Computed properties of Ti2VAu (Ama2)

The starting structure is a calculated one from the Open Quantum Materials Database.

Method
The geometry is from r2SCAN (500 eV cutoff) under symmetry constraints. Values from PBEsol follow a separate relaxation.

Computing times, on virtual CPUs of a shared Intel Xeon server
Method | k-points | One run
r2SCAN | 7×7×7 | 2.4 min on 1 CPU
PBEsol | 7×7×7 | 77 s on 1 CPU
r2SCAN+SOC | 7×7×7 | 3.7 min on 4 CPUs
HSE06 | 6×6×6 | 3.5 min on 4 CPUs
PBEsol+DMFT (w2dynamics) | 8×8×8 | not given
One run is the wall time to compute the 8-atom cell from scratch, at fixed geometry with those k-points, plus any analysis of its bands, orbitals and charges, which differs between methods. DMFT's k-points and times are for primitive cells, which can have fewer atoms, and one run covers its bands and all the iterations of its loop.

The resistivity is only the part that phonons cause in a perfect, ordered crystal, by the Boltzmann equation with harmonic phonons and no thermal expansion. In tests, half of 74 compounds measured 1.1 to 2 times r2SCAN's value, or 1.2 to 2.1 times PBEsol's, in part from their defects. A quarter measured more, carbides often several times as much, and a few about a third less than was computed. Spin-orbit coupling is left out, and can matter with Au: in tests with Ta, W, Re, Ir and Pt, leaving it out put the resistivity 4 to 36% low. The mean over directions is the inverse of the mean conductivity, and is near a polycrystal's value.

Structure
The crystal is orthorhombic (Ama2). Its primitive cell in POSCAR format:
Ti2VAu
1.0
5.0081 0 0
0 3.5372 3.5228
0 -3.5372 3.5228
Ti V Au
4 2 2
Direct
0 0 0
0.5 0 0
0.25 0.5104 0.2567
0.75 0.2567 0.5104
0.25 0.5126 0.7546
0.75 0.7546 0.5126
0.25 0.0091 0.502
0.75 0.502 0.0091

Stability
At 0 K, r2SCAN finds no imaginary vibration in a supercell of 64 atoms.

Properties
Formation energy (eV/atom): r2SCAN gives −0.302, PBEsol gives −0.320
Volume per atom (Å³): r2SCAN gives 15.60, PBEsol gives 15.25
Resistivity from phonons at 300 K (mean over directions), in μΩ cm: r2SCAN gives 51.2, PBEsol gives 43.4
Bulk modulus (GPa): PBEsol gives 172

It has no band gap in r2SCAN, and the states at the Fermi level are mainly V d and Ti d. It has none in HSE06 either. Dynamical mean-field theory (PBEsol+DMFT in w2dynamics; U = 3.7 eV and J = 0.57 eV on Ti d; U = 4.9 eV and J = 0.64 eV on V d) describes the paramagnet at 600 K. Such results depend on U and J. The paramagnet is a Fermi liquid. It has a mass enhancement of 1.4 and no large unscreened d moment.